Relaxed structures: V6FeNi

In V6FeNi, every Ni atom was replaced by Pd, Pt or Au. Each began in the structure of V6FeNi, and the atoms and the lattice relaxed within its symmetry.

V6FeNi (Pm-3), relaxed in MS2 (VASP):
{"group": "Pm-3", "cell": {"a": 4.619}, "sites": [["Fe", "1b", 0.5, 0.5, 0.5], ["Ni", "1a", 0, 0, 0], ["V", "6f", 0, 0.5, 0.2515]]}

V6FePd (Pm-3), relaxed in PBE (VASP):
{"group": "Pm-3", "cell": {"a": 4.73}, "sites": [["Fe", "1b", 0.5, 0.5, 0.5], ["Pd", "1a", 0, 0, 0], ["V", "6f", 0, 0.5, 0.2566]]}

V6FePt (Pm-3), relaxed in PBE (VASP):
{"group": "Pm-3", "cell": {"a": 4.734}, "sites": [["Fe", "1b", 0.5, 0.5, 0.5], ["Pt", "1a", 0, 0, 0], ["V", "6f", 0, 0.5, 0.2564]]}

V6FeAu (Pm-3), relaxed in PBE (VASP):
{"group": "Pm-3", "cell": {"a": 4.762}, "sites": [["Au", "1a", 0, 0, 0], ["Fe", "1b", 0.5, 0.5, 0.5], ["V", "6f", 0, 0.5, 0.2605]]}

V6FeAu (Pm-3), relaxed in MS2 (VASP):
{"group": "Pm-3", "cell": {"a": 4.72}, "sites": [["Au", "1a", 0, 0, 0], ["Fe", "1b", 0.5, 0.5, 0.5], ["V", "6f", 0, 0.5, 0.2583]]}

V6FeAu (Pm-3), held on the lattice of V6FeNi, relaxed in PBEsol (Quantum ESPRESSO):
{"group": "Pm-3", "cell": {"a": 4.597}, "sites": [["Au", "1a", 0, 0, 0], ["Fe", "1b", 0.5, 0.5, 0.5], ["V", "6f", 0, 0.5, 0.2618]]}

V6FeAu (Pm-3), held on the lattice of V6FeNi, relaxed in PBE (VASP):
{"group": "Pm-3", "cell": {"a": 4.657}, "sites": [["Au", "1a", 0, 0, 0], ["Fe", "1b", 0.5, 0.5, 0.5], ["V", "6f", 0, 0.5, 0.2607]]}
